Tetragonal HfV4C4P from first principles

This crystal was derived from HfZr4C4N (I4/mmm; itself made from ZrC by substitution) by replacing N by P, then replacing Zr by V.

How was it computed?
r2SCAN: meta-GGA DFT (VASP), gave the structure
PBEsol: plane-wave DFT (VASP), relaxed for itself
MACE-MPA-0: machine-learned potential, relaxed for itself

Computing times, on virtual CPUs of a shared Intel Xeon server
Method | k-points | One run
r2SCAN (VASP) | 9×9×9 | 4.4 min on 2 CPUs
PBEsol (VASP) | 9×9×9 | 3.8 min on 1 CPU
SCAN+rVV10 (VASP) | 9×9×9 | 5.2 min on 2 CPUs
LAK (VASP) | 9×9×9 | 6.8 min on 2 CPUs
MACE-MPA-0 | n/a | under 1 s on 1 CPU
One run is the wall time to compute the 10-atom cell from scratch, at fixed geometry with those k-points, plus any analysis of its bands, orbitals and charges, which differs between methods.

A machine-learned potential finds that this structure, once disturbed, distorts and gains at least 265 meV per atom. The formation energy's elemental references include diamond-cubic C and orthorhombic P. The density of states is a broadened average over interpolated bands, and can be 20% or more from the value at the Fermi level itself.

Where are the atoms?
The crystal is tetragonal (I4/mmm). Its primitive cell in fractional coordinates:
a, b, c = 3.208, 3.208, 10.979 Å; α, β, γ = 98.4°, 81.6°, 90°
C 0.7034 0.2966 0.5932
C 0.109 0.891 0.782
C 0.891 0.109 0.218
C 0.2966 0.7034 0.4068
P 0.5 0.5 0
V 0.7964 0.2036 0.4073
V 0.2036 0.7964 0.5927
V 0.6149 0.3851 0.7703
V 0.3851 0.6149 0.2297
Hf 0 0 0

What does the calculation predict?
Formation energy (eV/atom): r2SCAN gives −0.291, PBEsol gives −0.214, MACE-MPA-0 gives −0.210
Volume per atom (Å³): r2SCAN gives 11.06, PBEsol gives 10.79, MACE-MPA-0 gives 10.86
Bulk modulus (GPa): MACE-MPA-0 gives 213
Density of states at E_F (states/eV per atom): r2SCAN gives 0.67, PBEsol gives 0.68

It has no band gap in r2SCAN, and the states at the Fermi level are mainly V d.

What is known of its stability?
At 0 K, MACE-MPA-0 finds it unstable, with imaginary vibration at the zone centre (down to 74i cm⁻¹).